Monoclinic TiIrSe4 from first principles

This crystal was derived from RuIrSe4 (P2/m; itself made from IrTe2 by substitution) by replacing Ru by Ti.

How was it computed?
We optimised the atoms and lattice with plane-wave rVV10 in the DFT code, keeping the symmetry.

Computing times, on virtual CPUs of a shared Intel Xeon (Granite Rapids) server
Method | k-points | One run
rVV10 | 7×11×6 | 2.8 min on 2 CPUs
One run is the wall time to compute the 6-atom cell from scratch, at fixed geometry with those k-points, plus any analysis of its bands, orbitals and charges, which differs between methods.

The cell's proportions changed by 23% as it relaxed. A machine-learned potential finds that this structure, once disturbed, distorts and gains at least 49 meV per atom. The density of states is a broadened average over interpolated bands, and can be 20% or more from the value at the Fermi level itself. The geometry comes from the rVV10 functional, which tends to make lattice constants too large, by up to about 3%.

Where are the atoms?
The crystal is monoclinic, P2/m (No. 10), with a = 5.928 Å, b = 3.682 Å, c = 5.987 Å, β = 92.0°. Its sites are Se 2n (0.161, 1/2, 0.253), 2m (0.666, 0, 0.263); Ti 1e (1/2, 1/2, 0); Ir 1a (0, 0, 0).

What does the calculation predict?
Property | rVV10
Formation energy (eV/atom) | −0.620
Volume per atom (Å³) | 21.76
Density of states at E_F (states/eV per atom) | 0.53

It has no band gap in rVV10, and the states at the Fermi level are mainly Se p and Ir d.